Monoclinic MnSb2FeO6 from first principles

The starting structure is that of BiMnO3 (Cc), with the Mn on one of its sites replaced by Fe, and Bi replaced by Sb.

Method
VASP relaxed the atoms and the lattice in PBE+U, with PBE PAW potentials (O, Mn_pv, Fe_pv, Sb), a 520 eV cutoff, Gaussian smearing of 0.05 eV, U = 3.9 eV on Mn d, U = 5.3 eV on Fe d and 5×5×3 k-points along the computed cell's own vectors. r2SCAN was run once at that geometry, with no U, from the same starting spins. The spins are collinear and spin–orbit coupling is left out, so no moment has an orbital part. An atom's moment is the part within a sphere round it, so the atoms' moments needn't add up to the cell's. In a test, such moments on V to Ni lay typically 0.2 to 0.4 μB from measured ordered moments. In a test, a search of spin orders like the one below ended with antiparallel spins for three in four known antiferromagnets, and with parallel ones for seven in eight ferromagnets.

Computing times, on virtual CPUs of a shared Intel Xeon server
Method | k-points | Work | Runs | Total CPU time
PBE+U (VASP) | 5×5×3 | 1 cell of 20 atoms, relaxed | 7 | 2.3 h
r2SCAN (VASP) | 5×5×3 | 1 cell of 20 atoms, fixed geometry | 1 | 48 min
A total includes any relaxation, mostly from another method's geometry, and further runs for band edges, spin states, other properties or references, whose cells and meshes can differ.

The PBE+U formation energy is against the pure elements, each relaxed by the same method but with no U on Mn or Fe. It includes the fitted corrections of Wang et al. (2021) that the Materials Project uses: −0.687 eV for each O, −1.668 eV for each Mn and −2.256 eV for each Fe. In a test on known compounds, such values lay typically 0.05 eV per atom from measured enthalpies, and over 0.18 in one case of ten. It doesn't show whether the crystal is stable against other compounds.

Structure
The crystal is monoclinic, C2/c (No. 15), with a = 9.816 Å, b = 5.669 Å, c = 10.040 Å, β = 111.7°. These and the sites are of the conventional cell, and the computed one has 20 atoms.

Element | Site | Position | Spin moment in PBE+U (μB) | Spin moment in r2SCAN (μB)
O | 8f | 0.0926, 0.3200, 0.0781 | 0.07 | 0.08
O | 8f | 0.1557, 0.0369, 0.3575 | 0.09 | 0.08
O | 8f | 0.3543, 0.0232, 0.1679 | 0.11 | 0.12
Mn | 4e | 0, 0.2577, 1/4 | −3.83 | −3.65
Fe | 4c | 1/4, 1/4, 0 | 4.27 | 4.07
Sb | 8f | 0.3573, 0.1674, 0.3607 | 0.00 | 0.00

Results
Property | Method and value
Net spin moment of the 20-atom cell | PBE+U gives 2.00 μB, r2SCAN gives 2.00 μB
Formation energy | PBE+U gives −1.705 eV/atom
Volume | PBE+U gives 12.98 Å³ per atom

In PBE+U the state given has antiparallel spins that don't cancel, and a gap at the computed k-points. Its spins started with sizes of 5 μB on Mn and 5 μB on Fe. The crystal was first relaxed from a start with parallel spins, and two other patterns of signs were then tried at that geometry. The lower lay 20 meV per atom of Fe or Mn below the first state, so it was relaxed in its turn and is the one given. The first had parallel spins, with a net moment of 18.00 μB for this cell. An order that wasn't tried may lie lower. The relaxation kept the symmetry of the atoms and their starting spins. Any distortions of under 0.02 Å were then averaged out. The crystal started in the space group Cc and ended in C2/c. That change may belong to this one state at 0 K, and need not be seen in a sample.